Relaxed structures: HfGe2

One point defect at a time was put into HfGe2: Ge vacancy (8-fold site); Hf vacancy; Ge-on-Hf antisite. The perfect cell has 30 atoms. Its lattice was held, and the atoms relaxed.

HfGe2 (Cmcm), relaxed in PBEsol (GPAW):
{"group": "Cmcm", "cell": {"a": 3.784, "b": 14.727, "c": 3.76}, "sites": [["Ge", "4c", 0, 0.2501, 0.75], ["Ge", "4c", 0, 0.4385, 0.25], ["Hf", "4c", 0, 0.1046, 0.25]]}

A neutral Ge vacancy (8-fold site) in HfGe2 (Cmcm), 30-atom cell, relaxed in PBEsol (GPAW):
29
Lattice="-3.7838 0 -7.5196 7.5676 0 -3.7598 1.8919 -7.3636 3.7598" pbc="T T T"
Hf 3.788 -1.501 -8.407
Ge 0.059 -3.675 -6.658
Hf 1.889 -5.823 -6.572
Hf 5.676 -5.829 -6.58
Ge -1.94 -0.986 -6.578
Ge 1.881 -0.892 -6.57
Ge 5.676 -0.908 -6.58
Ge 3.866 -3.68 -6.517
Ge -2.004 -3.683 -4.859
Ge -0.001 -6.476 -4.677
Ge 3.785 -6.476 -4.723
Ge 1.892 -3.682 -4.7
Hf -0.003 -1.529 -4.707
Hf 3.787 -1.529 -4.692
Ge 5.787 -3.683 -4.541
Ge -0.083 -3.68 -2.882
Hf 5.633 -5.856 -2.813
Hf 1.895 -5.823 -2.828
Ge 5.724 -0.986 -2.822
Ge 1.903 -0.892 -2.83
Ge 3.725 -3.675 -2.741
Ge 7.571 -6.412 -0.954
Ge 5.83 -3.684 -1.05
Hf -0.004 -1.501 -0.992
Ge -0.004 -6.412 -0.926
Ge 3.784 -6.429 -0.94
Hf 3.784 -1.529 -0.94
Ge 1.737 -3.684 -0.83
Hf 1.934 -5.856 0.933

A neutral Hf vacancy in HfGe2 (Cmcm), 30-atom cell, relaxed in PBEsol (GPAW):
29
Lattice="-3.7838 0 -7.5196 7.5676 0 -3.7598 1.8919 -7.3636 3.7598" pbc="T T T"
Ge 2.017 -0.961 -6.66
Ge 5.528 -0.979 -6.69
Hf 1.892 -5.809 -6.598
Hf 5.667 -5.809 -6.605
Ge 0 -3.682 -6.58
Ge 3.787 -3.607 -6.608
Ge -2.017 -0.961 -6.5
Ge 0.01 -6.475 -4.678
Ge 3.807 -6.5 -4.699
Ge 1.899 -3.678 -4.703
Ge 5.676 -3.685 -4.7
Ge -1.908 -3.62 -4.703
Hf 0.003 -1.509 -4.711
Hf 3.797 -1.512 -4.68
Hf 1.892 -5.834 -2.82
Hf 5.684 -5.809 -2.794
Ge 0.011 -3.682 -2.825
Ge 3.773 -3.682 -2.815
Ge 7.564 -3.607 -2.791
Ge 1.892 -0.859 -2.82
Ge 5.823 -0.979 -2.71
Ge 3.774 -6.475 -0.962
Hf -0.014 -1.512 -0.96
Ge 7.568 -6.571 -0.94
Ge -0.023 -6.5 -0.94
Ge 1.885 -3.678 -0.937
Ge 5.691 -3.62 -0.937
Hf 3.781 -1.509 -0.928
Hf 1.892 -5.809 0.958

A neutral Ge-on-Hf antisite in HfGe2 (Cmcm), 30-atom cell, relaxed in PBEsol (GPAW):
30
Lattice="-3.7838 0 -7.5196 7.5676 0 -3.7598 1.8919 -7.3636 3.7598" pbc="T T T"
Ge 3.784 -1.863 -8.46
Hf 1.877 -5.807 -6.589
Hf 5.68 -5.809 -6.592
Ge 0 -3.659 -6.58
Ge 1.932 -0.864 -6.615
Ge 5.629 -0.873 -6.617
Ge 3.77 -3.721 -6.521
Ge -1.932 -0.864 -6.544
Ge 0.015 -6.459 -4.692
Ge 3.781 -6.439 -4.704
Ge -1.834 -3.709 -4.684
Ge 1.867 -3.662 -4.698
Ge 5.676 -3.661 -4.7
Hf 0.009 -1.516 -4.695
Hf 3.782 -1.522 -4.71
Ge 7.581 -3.721 -2.878
Hf 1.892 -5.798 -2.82
Hf 5.671 -5.809 -2.807
Ge 0.013 -3.67 -2.8
Ge 3.771 -3.67 -2.84
Ge 1.892 -0.875 -2.82
Ge 5.723 -0.873 -2.783
Ge 5.618 -3.709 -0.956
Ge 3.769 -6.459 -0.947
Ge 7.568 -6.495 -0.94
Ge 0.003 -6.439 -0.936
Ge 1.917 -3.662 -0.942
Hf 0.001 -1.522 -0.93
Hf 3.775 -1.516 -0.945
Hf 1.907 -5.807 0.95
